Relaxed structures: Ta4Pd

Hydrostatic pressure was applied to Ta4Pd. The atoms and the lattice relaxed at each pressure.

Ta4Pd (I4/m), relaxed in PBEsol (our DFT code):
{"group": "I4/m", "cell": {"a": 7.124, "c": 3.368}, "sites": [["Pd", "2a", 0, 0, 0], ["Ta", "8h", 0.0998, 0.6971, 0.5]]}

Ta4Pd (I4/m), relaxed in BEEF-vdW (VASP):
{"group": "I4/m", "cell": {"a": 7.247, "c": 3.396}, "sites": [["Pd", "2a", 0, 0, 0], ["Ta", "8h", 0.0984, 0.6966, 0.5]]}

Ta4Pd (I4/m), relaxed in HSE06 (our DFT code):
{"group": "I4/m", "cell": {"a": 7.181, "c": 3.385}, "sites": [["Pd", "2a", 0, 0, 0], ["Ta", "8h", 0.0992, 0.6965, 0.5]]}

Ta4Pd (started in I4/m), at 2.5 GPa, relaxed in r2SCAN (our DFT code):
{"group": "P-1", "cell": {"a": 3.369, "b": 5.329, "c": 5.329, "alpha": 84.27, "beta": 71.59, "gamma": 71.58}, "sites": [["Pd", "1a", 0, 0, 0], ["Ta", "2i", 0.1972, 0.2032, 0.4024], ["Ta", "2i", 0.4005, 0.4024, 0.7968]]}

Ta4Pd (started in I4/m), at 2.5 GPa, relaxed in PBEsol (our DFT code):
{"group": "P-1", "cell": {"a": 3.356, "b": 5.29, "c": 5.291, "alpha": 84.23, "beta": 71.52, "gamma": 71.51}, "sites": [["Pd", "1a", 0, 0, 0], ["Ta", "2i", 0.1972, 0.2029, 0.4027], ["Ta", "2i", 0.4001, 0.4028, 0.7972]]}

Ta4Pd (started in I4/m), at 2.5 GPa, relaxed in BEEF-vdW (VASP):
{"group": "P-1", "cell": {"a": 3.385, "b": 5.374, "c": 5.374, "alpha": 84.31, "beta": 71.66, "gamma": 71.65}, "sites": [["Pd", "1a", 0, 0, 0], ["Ta", "2i", 0.1968, 0.2046, 0.4017], ["Ta", "2i", 0.4015, 0.4018, 0.7954]]}

Ta4Pd (started in I4/m), at 2.5 GPa, relaxed in HSE06 (our DFT code):
{"group": "P-1", "cell": {"a": 3.372, "b": 5.329, "c": 5.33, "alpha": 84.28, "beta": 71.57, "gamma": 71.65}, "sites": [["Pd", "1a", 0, 0, 0], ["Ta", "2i", 0.1964, 0.204, 0.4027], ["Ta", "2i", 0.4008, 0.4028, 0.796]]}

Ta4Pd (started in I4/m), at 5 GPa, relaxed in r2SCAN (our DFT code):
{"group": "C2/m", "cell": {"a": 10.072, "b": 3.357, "c": 7.122, "beta": 134.99}, "sites": [["Pd", "2a", 0, 0, 0], ["Ta", "4i", 0.0998, 0.5, 0.7971], ["Ta", "4i", 0.1973, 0, 0.5976]]}

Ta4Pd (started in I4/m), at 5 GPa, relaxed in PBEsol (our DFT code):
{"group": "C2/m", "cell": {"a": 9.996, "b": 3.344, "c": 7.069, "beta": 134.99}, "sites": [["Pd", "2a", 0, 0, 0], ["Ta", "4i", 0.1002, 0.5, 0.7975], ["Ta", "4i", 0.1973, 0, 0.5972]]}

Ta4Pd (started in I4/m), at 5 GPa, relaxed in BEEF-vdW (VASP):
{"group": "C2/m", "cell": {"a": 10.159, "b": 3.372, "c": 7.183, "beta": 134.99}, "sites": [["Pd", "2a", 0, 0, 0], ["Ta", "4i", 0.0988, 0.5, 0.7957], ["Ta", "4i", 0.197, 0, 0.5982]]}

Ta4Pd (started in I4/m), at 5 GPa, relaxed in HSE06 (our DFT code):
{"group": "C2/m", "cell": {"a": 10.073, "b": 3.362, "c": 7.124, "beta": 134.98}, "sites": [["Pd", "2a", 0, 0, 0], ["Ta", "4i", 0.0996, 0.5, 0.4028], ["Ta", "4i", 0.1968, 0, 0.7963]]}

Ta4Pd (started in I4/m), at 7.5 GPa, relaxed in r2SCAN (our DFT code):
{"group": "C2/m", "cell": {"a": 10.034, "b": 3.346, "c": 7.096, "beta": 134.99}, "sites": [["Pd", "2a", 0, 0, 0], ["Ta", "4i", 0.0999, 0.5, 0.7973], ["Ta", "4i", 0.1974, 0, 0.5975]]}

Ta4Pd (started in I4/m), at 7.5 GPa, relaxed in PBEsol (our DFT code):
{"group": "C2/m", "cell": {"a": 9.961, "b": 3.333, "c": 7.043, "beta": 134.99}, "sites": [["Pd", "2a", 0, 0, 0], ["Ta", "4i", 0.1003, 0.5, 0.7977], ["Ta", "4i", 0.1974, 0, 0.5972]]}

Ta4Pd (started in I4/m), at 7.5 GPa, relaxed in BEEF-vdW (VASP):
{"group": "C2/m", "cell": {"a": 10.117, "b": 3.361, "c": 7.154, "beta": 134.99}, "sites": [["Pd", "2a", 0, 0, 0], ["Ta", "4i", 0.099, 0.5, 0.7961], ["Ta", "4i", 0.1971, 0, 0.5982]]}

Ta4Pd (started in I4/m), at 7.5 GPa, relaxed in HSE06 (our DFT code):
{"group": "C2/m", "cell": {"a": 10.035, "b": 3.351, "c": 7.097, "beta": 134.99}, "sites": [["Pd", "2a", 0, 0, 0], ["Ta", "4i", 0.0997, 0.5, 0.4028], ["Ta", "4i", 0.1969, 0, 0.7966]]}

Ta4Pd (started in I4/m), at 10 GPa, relaxed in r2SCAN (our DFT code):
{"group": "C2/m", "cell": {"a": 9.998, "b": 3.335, "c": 7.07, "beta": 134.99}, "sites": [["Pd", "2a", 0, 0, 0], ["Ta", "4i", 0.1, 0.5, 0.7976], ["Ta", "4i", 0.1975, 0, 0.5975]]}

Ta4Pd (started in I4/m), at 10 GPa, relaxed in PBEsol (our DFT code):
{"group": "C2/m", "cell": {"a": 9.927, "b": 3.321, "c": 7.02, "beta": 134.99}, "sites": [["Pd", "2a", 0, 0, 0], ["Ta", "4i", 0.1005, 0.5, 0.7979], ["Ta", "4i", 0.1975, 0, 0.5971]]}

Ta4Pd (I4/m), at 10 GPa, relaxed in BEEF-vdW (VASP):
{"group": "I4/m", "cell": {"a": 7.127, "c": 3.35}, "sites": [["Pd", "2a", 0, 0, 0], ["Ta", "8h", 0.0991, 0.3027, 0.5]]}

Ta4Pd (started in I4/m), at 10 GPa, relaxed in HSE06 (our DFT code):
{"group": "C2/m", "cell": {"a": 10.0, "b": 3.34, "c": 7.072, "beta": 134.98}, "sites": [["Pd", "2a", 0, 0, 0], ["Ta", "4i", 0.0998, 0.5, 0.7968], ["Ta", "4i", 0.197, 0, 0.5972]]}
